Relaxed structures: NbRu2NiAl2

The amount of Ga in NbRu2NiAl2 was varied, by putting it in place of one Al atom (next to 4 Al, 2 Nb, 4 Ni and 4 Ru) in cells of 24 and 12 atoms. In each cell the atoms and the lattice relaxed.

NbRu2NiAl2 (Amm2), relaxed in BEEF-vdW (VASP):
{"group": "Amm2", "cell": {"a": 3.139, "b": 4.239, "c": 12.733}, "sites": [["Al", "2a", 0, 0, 0.3319], ["Al", "2a", 0, 0, 0.671], ["Nb", "2a", 0, 0, 0.0004], ["Ni", "2b", 0.5, 0, 0.8311], ["Ru", "2b", 0.5, 0, 0.1689], ["Ru", "2b", 0.5, 0, 0.4966]]}

NbRu2NiAl2 (Amm2), relaxed in HSE06 (our DFT code):
{"group": "Amm2", "cell": {"a": 3.115, "b": 4.179, "c": 12.553}, "sites": [["Al", "2a", 0, 0, 0.3309], ["Al", "2a", 0, 0, 0.6722], ["Nb", "2a", 0, 0, 0.0009], ["Ni", "2b", 0.5, 0, 0.832], ["Ru", "2b", 0.5, 0, 0.1685], ["Ru", "2b", 0.5, 0, 0.4955]]}

Ga substituting for Al (next to 4 Al, 2 Nb, 4 Ni and 4 Ru) in NbRu2NiAl2 (Amm2), 12.5% Ga, relaxed in r2SCAN (our DFT code):
24
Lattice="3.1248 -2.0999 -6.2996 -3.1248 2.0999 -6.2996 6.2495 4.1998 0" pbc="T T T"
Nb 0 0 -12.592
Ru 1.567 -0.001 -10.473
Ru 4.682 4.201 -10.473
Al 3.125 2.1 -10.433
Ga 0 0 -8.406
Al 3.144 -0.001 -8.429
Ni 1.572 2.107 -8.42
Ni 4.678 2.093 -8.42
Al 3.105 4.201 -8.429
Ru 1.574 0 -6.346
Ru 4.692 0 -6.343
Nb -0.002 2.095 -6.302
Nb 3.125 2.1 -6.302
Nb 6.251 2.105 -6.302
Ru 1.558 4.2 -6.343
Ru 4.676 4.2 -6.346
Ru 1.563 2.099 -4.181
Ru 4.686 2.101 -4.181
Al 0 0 -4.133
Al 3.127 0.003 -4.133
Al 3.123 4.197 -4.133
Ni 1.551 0.007 -2.119
Al 3.125 2.1 -2.131
Ni 4.698 4.193 -2.119

Ga substituting for Al (next to 4 Al, 2 Nb, 4 Ni and 4 Ru) in NbRu2NiAl2 (Amm2), 12.5% Ga, relaxed in PBEsol (our DFT code):
24
Lattice="3.1099 -2.0915 -6.2866 -3.1099 2.0915 -6.2866 6.2196 4.1828 0" pbc="T T T"
Nb 0 0 -12.565
Ru 1.559 -0.001 -10.448
Al 3.11 2.091 -10.419
Ru 4.661 4.184 -10.448
Ga 0 0 -8.382
Al 3.128 -0.001 -8.405
Ni 1.561 2.097 -8.408
Ni 4.659 2.086 -8.408
Al 3.092 4.184 -8.405
Ru 1.566 0 -6.329
Ru 4.67 0 -6.326
Nb -0.002 2.087 -6.288
Nb 3.11 2.091 -6.288
Nb 6.221 2.096 -6.288
Ru 1.55 4.183 -6.326
Ru 4.654 4.183 -6.329
Ru 1.556 2.09 -4.171
Ru 4.664 2.093 -4.171
Al 0 0 -4.132
Al 3.112 0.003 -4.133
Al 3.108 4.18 -4.133
Ni 1.547 0.005 -2.12
Al 3.11 2.091 -2.12
Ni 4.673 4.178 -2.12

Ga substituting for Al (next to 4 Al, 2 Nb, 4 Ni and 4 Ru) in NbRu2NiAl2 (Amm2), 12.5% Ga, relaxed in BEEF-vdW (VASP):
24
Lattice="3.142 -2.1211 -6.3659 -3.142 2.1211 -6.3659 6.284 4.2422 0" pbc="T T T"
Nb 0 0 -12.72
Ru 1.577 -0.001 -10.58
Al 3.142 2.121 -10.558
Ru 4.707 4.243 -10.58
Ga 0 0 -8.483
Al 3.16 0 -8.505
Ni 1.582 2.131 -8.521
Ni 4.702 2.111 -8.521
Al 3.124 4.243 -8.505
Ru 1.583 0 -6.405
Ru 4.718 0 -6.405
Nb -0.002 2.117 -6.363
Nb 3.142 2.121 -6.364
Nb 6.286 2.125 -6.363
Ru 1.566 4.242 -6.405
Ru 4.701 4.242 -6.405
Al 0 0 -4.191
Al 3.144 0.005 -4.192
Ru 1.572 2.12 -4.22
Ru 4.712 2.122 -4.22
Al 3.14 4.238 -4.192
Ni 1.558 0.01 -2.153
Ni 4.726 4.232 -2.153
Al 3.142 2.121 -2.142

Ga substituting for Al (next to 4 Al, 2 Nb, 4 Ni and 4 Ru) in NbRu2NiAl2 (Amm2), 12.5% Ga, relaxed in HSE06 (our DFT code):
24
Lattice="3.1214 -2.0896 -6.2721 -3.1214 2.0896 -6.2721 6.2429 4.1792 0" pbc="T T T"
Nb 0 0 -12.526
Ru 1.569 -0.002 -10.433
Al 3.121 2.09 -10.39
Ru 4.674 4.181 -10.433
Ga 0 0 -8.374
Al 3.137 0.001 -8.392
Ni 1.585 2.097 -8.383
Ni 4.658 2.082 -8.383
Al 3.106 4.179 -8.392
Ru 1.572 0 -6.325
Ru 4.687 0 -6.326
Nb -0.002 2.085 -6.263
Nb 3.121 2.09 -6.262
Nb 6.244 2.094 -6.263
Ru 1.556 4.179 -6.326
Ru 4.671 4.179 -6.325
Ru 1.562 2.088 -4.163
Ru 4.681 2.091 -4.163
Al 0 0 -4.116
Al 3.124 0.003 -4.111
Al 3.119 4.177 -4.111
Ni 1.536 0.008 -2.109
Al 3.121 2.09 -2.124
Ni 4.707 4.171 -2.109

Ga substituting for Al (next to 4 Al, 2 Nb, 4 Ni and 4 Ru) in NbRu2NiAl2 (Amm2), 25% Ga, relaxed in r2SCAN (our DFT code):
12
Lattice="-3.1344 4.1992 0.0009 3.1344 4.1992 0.0009 0 -2.1009 -6.2878" pbc="T T T"
Ru -1.567 2.098 -4.173
Ru 1.567 2.098 -4.173
Al 0 0.003 -4.127
Al 0 4.194 -4.125
Al 0 2.099 -2.127
Ni -1.567 4.198 -2.115
Ni 1.567 4.198 -2.115
Ga 0 6.299 -2.102
Ru -1.556 2.1 -0.043
Ru 1.556 2.1 -0.043
Nb 0 4.206 0
Nb 0 8.393 0.001

Ga substituting for Al (next to 4 Al, 2 Nb, 4 Ni and 4 Ru) in NbRu2NiAl2 (Amm2), 25% Ga, relaxed in PBEsol (our DFT code):
12
Lattice="-3.1199 4.1817 0 3.1199 4.1817 0 0 -2.0909 -6.2723" pbc="T T T"
Ru -1.561 2.091 -4.16
Ru 1.561 2.091 -4.16
Al 0 0.004 -4.123
Al 0 4.177 -4.125
Al 0 2.09 -2.116
Ni -1.559 4.182 -2.117
Ni 1.559 4.182 -2.117
Ga 0 6.274 -2.091
Ru -1.549 2.091 -0.041
Ru 1.549 2.091 -0.041
Nb 0 4.188 0
Nb 0 8.358 0

Ga substituting for Al (next to 4 Al, 2 Nb, 4 Ni and 4 Ru) in NbRu2NiAl2 (Amm2), 25% Ga, relaxed in BEEF-vdW (VASP):
12
Lattice="-3.1514 4.2421 -0.0008 3.1514 4.2421 -0.0008 0 -2.1198 -6.3579" pbc="T T T"
Nb 0 2.128 -6.354
Nb 0 6.359 -6.354
Al 0 0.008 -4.189
Ru -1.575 2.123 -4.216
Ru 1.575 2.123 -4.216
Al 0 4.238 -4.191
Ni -1.578 4.242 -2.155
Ni 1.578 4.242 -2.155
Al 0 2.121 -2.139
Ga 0 6.359 -2.116
Ru -1.563 2.122 -0.037
Ru 1.563 2.122 -0.037

Ga substituting for Al (next to 4 Al, 2 Nb, 4 Ni and 4 Ru) in NbRu2NiAl2 (Amm2), 25% Ga, relaxed in HSE06 (our DFT code):
12
Lattice="-3.1331 4.1807 0.0013 3.1331 4.1807 0.0013 0 -2.0924 -6.2595" pbc="T T T"
Nb 0 2.095 -6.246
Nb 0 6.264 -6.244
Ru -1.563 2.088 -4.162
Ru 1.563 2.088 -4.162
Al 0 0 -4.105
Al 0 4.177 -4.103
Al 0 2.089 -2.118
Ni -1.565 4.18 -2.101
Ni 1.565 4.18 -2.101
Ga 0 6.273 -2.095
Ru -1.554 2.091 -0.051
Ru 1.554 2.091 -0.051
